Crystal record: CdHg2ZnTe2S2 (Amm2)

This crystal was modelled from CdHg2ZnTe4 (Amm2; itself made from ZnTe by substitution) by replacing 50% of the Te by S in an ordered pattern.

Our DFT code relaxed the cell in r2SCAN, with our DFT code's soft PAW datasets, plane waves to 500 eV, Gaussian smearing of 0.02 eV. A copy was also relaxed with the hybrid HSE06 (VASP) and PBEsol (our DFT code).

Computing times, on virtual CPUs of a shared Intel Xeon server
Method | k-points | One run
r2SCAN (our DFT code) | 6×4×4 | 1.9 min on 1 CPU
PBEsol (our DFT code) | 6×4×4 | 94 s on 1 CPU
mBJ (VASP) | 6×4×4 | not given
HISS (our DFT code) | 4×2×2 | 2.7 min on 1 CPU
HSE06 (VASP) | 4×2×2 | not given
One run is the wall time to compute the 8-atom cell from scratch, at fixed geometry with those k-points, plus any analysis of its bands, orbitals and charges, which differs between methods. Semilocal runs correct the energies, forces and stresses of HISS (our DFT code) and HSE06 (VASP) for a coarse k-mesh, and a single run's time leaves them out.

Spin-orbit coupling is left out of the properties listed below, though the crystal holds Hg and Te. The formation energy's elemental references include the S8 molecule. The HSE06 k-mesh is coarse, which can put its gap about 0.1 eV off.

The crystal is orthorhombic (Amm2). Its primitive cell in extended XYZ format, in Å:
8
Lattice="4.3111 0 0 0 4.3687 6.0832 0 -4.3687 6.0832" pbc="T T T"
Zn 0 0 3.172
Cd 0 0 9.339
Te 0 2.249 7.69
Te 0 -2.249 7.69
S 2.156 0 4.371
S 2.156 0 10.679
Hg 2.156 2.113 5.904
Hg 2.156 -2.113 5.904

Property | Method and value
Band gap (eV) | r2SCAN gives 0.13, HSE06 gives 0.60, PBEsol gives 0.00
Formation energy (eV/atom) | r2SCAN gives −0.413, HSE06 gives −0.423, PBEsol gives −0.310
Volume per atom (Å³) | r2SCAN gives 28.64, HSE06 gives 28.80, PBEsol gives 27.89
Bulk modulus (GPa) | PBEsol gives 51
Shear modulus (GPa) | PBEsol gives 16
Debye temperature from elasticity (K) | PBEsol gives 170

The r2SCAN gap is so narrow that the bands may be crossed or inverted. The hybrid HISS in our DFT code disagrees on the band gap, giving 0.95 eV.

At 0 K, r2SCAN finds no imaginary vibration at the zone centre. Its r2SCAN energy of mixing from CdHg2ZnTe4 and CdHg2ZnS4 in the Amm2 structure is +44 meV/atom.